Tetragonal Ca2MgGeN from first principles

This crystal was derived from Ca3ZnN (Pm-3m) by replacing 33.3% of the Ca by Mg in an ordered pattern, then replacing Zn by Ge.

Structure relaxed by r2SCAN in our DFT code. Relaxed separately: the hybrid HSE06 (our DFT code), PBEsol (our DFT code) and the machine-learned potential SevenNet-l3i5.

Computing times, on virtual CPUs of a shared AMD EPYC server
Method | k-points | One run
r2SCAN (our DFT code) | 9×8×8 | 47 s on 1 CPU
r2SCAN (VASP) | 9×8×8 | not given
PBEsol (our DFT code) | 9×8×8 | 35 s on 1 CPU
r2SCAN+SOC (our DFT code) | 9×8×8 | 87 s on 1 CPU
HSE06 (our DFT code) | 9×8×8 | 48 s on 6 CPUs
SevenNet-l3i5 | n/a | under 1 s on 1 CPU
One run is the wall time to compute the 5-atom cell from scratch, at fixed geometry with those k-points, plus any analysis of its bands, orbitals and charges, which differs between methods.

A machine-learned potential finds that this structure, once disturbed, distorts and gains at least 11 meV per atom. HSE06 tends to make a metal's bands too wide and its moments too large, so a GGA is often nearer to measurement. The density of states is a broadened average over interpolated bands, and can be 20% or more from the value at the Fermi level itself.

Property | r2SCAN | HSE06 | PBEsol | SevenNet-l3i5
Formation energy (eV/atom) | −0.783 | −0.647 | −0.730 | −0.704
Volume per atom (Å³) | 19.73 | 19.82 | 19.36 | 19.96
Bulk modulus (GPa) | 67 | 66 | 66 | 68
Density of states at E_F (states/eV per atom) | 0.41 | 0.30 | 0.48 | n/a
Shear modulus (GPa) | 50 | 53 | 47 | 42
Debye temperature from elasticity (K) | 478 | 494 | 466 | 444
Highest phonon at Γ (cm⁻¹) | n/a | 647 | 637 | 560

It has no band gap in r2SCAN. It has none in HSE06 either.

At 0 K, PBEsol finds no imaginary vibration at the zone centre, though SevenNet-l3i5 finds it unstable, with imaginary vibration in a supercell of 80 atoms (down to 66i cm⁻¹).

The crystal is tetragonal (P4/mmm). Its primitive cell in POSCAR format:
Ca2MgGeN
1.0
4.0776 0 0
0 4.919 0
0 0 4.919
N Mg Ca Ge
1 1 2 1
Direct
0.5 0.5 0.5
0 0.5 0.5
0.5 0 0.5
0.5 0.5 0
0 0 0